Relaxed structures: SrZn2P2

In SrZn2P2, one Zn atom in 12 was replaced by Cu or Au. All runs used one cell of 30 atoms, in which the atoms and the lattice relaxed.

SrZn2P2 (P-3m1), relaxed in AM05 (SIESTA):
{"group": "P-3m1", "cell": {"a": 4.065, "c": 7.026}, "sites": [["P", "2d", "1/3", "2/3", 0.7278], ["Sr", "1a", 0, 0, 0], ["Zn", "2d", "1/3", "2/3", 0.3744]]}

Cu substituting for Zn in SrZn2P2 (P-3m1), 1 in 12, relaxed in r2SCAN (VASP):
{"group": "P31m", "cell": {"a": 7.037, "c": 14.22}, "sites": [["Cu", "1a", 0, 0, 0.1851], ["P", "1a", 0, 0, 0.3627], ["P", "1a", 0, 0, 0.8619], ["P", "2b", "1/3", "2/3", 0.3604], ["P", "2b", "1/3", "2/3", 0.8627], ["P", "3c", 0, 0.6664, 0.6383], ["P", "3c", 0, 0.6718, 0.1392], ["Sr", "3c", 0, 0.3321, 0.002], ["Sr", "3c", 0, 0.3332, 0.4992], ["Zn", "1a", 0, 0, 0.6853], ["Zn", "2b", "1/3", "2/3", 0.1843], ["Zn", "2b", "1/3", "2/3", 0.6857], ["Zn", "3c", 0, 0.6664, 0.8155], ["Zn", "3c", 0, 0.6723, 0.312]]}

Cu substituting for Zn in SrZn2P2 (P-3m1), 1 in 12, relaxed in PBEsol (VASP):
{"group": "P31m", "cell": {"a": 6.981, "c": 14.051}, "sites": [["Cu", "1a", 0, 0, 0.8137], ["P", "1a", 0, 0, 0.1371], ["P", "1a", 0, 0, 0.6365], ["P", "2b", "1/3", "2/3", 0.1365], ["P", "2b", "1/3", "2/3", 0.6388], ["P", "3c", 0, 0.3272, 0.8616], ["P", "3c", 0, 0.3335, 0.3627], ["Sr", "3c", 0, 0.6668, 0.5013], ["Sr", "3c", 0, 0.6675, 0.9975], ["Zn", "1a", 0, 0, 0.3145], ["Zn", "2b", "1/3", "2/3", 0.3143], ["Zn", "2b", "1/3", "2/3", 0.8163], ["Zn", "3c", 0, 0.3283, 0.6878], ["Zn", "3c", 0, 0.3336, 0.1847]]}

Cu substituting for Zn in SrZn2P2 (P-3m1), 1 in 12, relaxed in AM05 (SIESTA):
{"group": "P31m", "cell": {"a": 7.007, "c": 14.062}, "sites": [["Cu", "1a", 0, 0, 0.8124], ["P", "1a", 0, 0, 0.136], ["P", "1a", 0, 0, 0.6359], ["P", "2b", "1/3", "2/3", 0.1355], ["P", "2b", "1/3", "2/3", 0.6377], ["P", "3c", 0, 0.6665, 0.3637], ["P", "3c", 0, 0.6725, 0.8628], ["Sr", "3c", 0, 0.3326, 0.9976], ["Sr", "3c", 0, 0.333, 0.5011], ["Zn", "1a", 0, 0, 0.3123], ["Zn", "2b", "1/3", "2/3", 0.3121], ["Zn", "2b", "1/3", "2/3", 0.8143], ["Zn", "3c", 0, 0.6664, 0.1868], ["Zn", "3c", 0, 0.6717, 0.6894]]}

Au substituting for Zn in SrZn2P2 (P-3m1), 1 in 12, relaxed in r2SCAN (VASP):
{"group": "P31m", "cell": {"a": 7.072, "c": 14.284}, "sites": [["Au", "1a", 0, 0, 0.1636], ["P", "1a", 0, 0, 0.3681], ["P", "1a", 0, 0, 0.86], ["P", "2b", "1/3", "2/3", 0.3622], ["P", "2b", "1/3", "2/3", 0.8625], ["P", "3c", 0, 0.6555, 0.1392], ["P", "3c", 0, 0.6661, 0.6391], ["Sr", "3c", 0, 0.3298, 0.9996], ["Sr", "3c", 0, 0.3332, 0.5008], ["Zn", "1a", 0, 0, 0.6849], ["Zn", "2b", "1/3", "2/3", 0.1882], ["Zn", "2b", "1/3", "2/3", 0.686], ["Zn", "3c", 0, 0.6659, 0.8148], ["Zn", "3c", 0, 0.6734, 0.315]]}

Au substituting for Zn in SrZn2P2 (P-3m1), 1 in 12, relaxed in PBEsol (VASP):
{"group": "P31m", "cell": {"a": 7.016, "c": 14.088}, "sites": [["Au", "1a", 0, 0, 0.1721], ["P", "1a", 0, 0, 0.3681], ["P", "1a", 0, 0, 0.8611], ["P", "2b", "1/3", "2/3", 0.3625], ["P", "2b", "1/3", "2/3", 0.8635], ["P", "3c", 0, 0.6565, 0.1376], ["P", "3c", 0, 0.6662, 0.6378], ["Sr", "3c", 0, 0.3291, 0.0005], ["Sr", "3c", 0, 0.3333, 0.5003], ["Zn", "1a", 0, 0, 0.685], ["Zn", "2b", "1/3", "2/3", 0.1865], ["Zn", "2b", "1/3", "2/3", 0.6859], ["Zn", "3c", 0, 0.6656, 0.815], ["Zn", "3c", 0, 0.6718, 0.3144]]}

Au substituting for Zn in SrZn2P2 (P-3m1), 1 in 12, relaxed in AM05 (SIESTA):
{"group": "P31m", "cell": {"a": 7.044, "c": 14.086}, "sites": [["Au", "1a", 0, 0, 0.1756], ["P", "1a", 0, 0, 0.3688], ["P", "1a", 0, 0, 0.8621], ["P", "2b", "1/3", "2/3", 0.3633], ["P", "2b", "1/3", "2/3", 0.8647], ["P", "3c", 0, 0.6559, 0.1361], ["P", "3c", 0, 0.6661, 0.6368], ["Sr", "3c", 0, 0.3285, 0.0007], ["Sr", "3c", 0, 0.3333, 0.5002], ["Zn", "1a", 0, 0, 0.6865], ["Zn", "2b", "1/3", "2/3", 0.1882], ["Zn", "2b", "1/3", "2/3", 0.6881], ["Zn", "3c", 0, 0.6653, 0.8132], ["Zn", "3c", 0, 0.672, 0.3123]]}
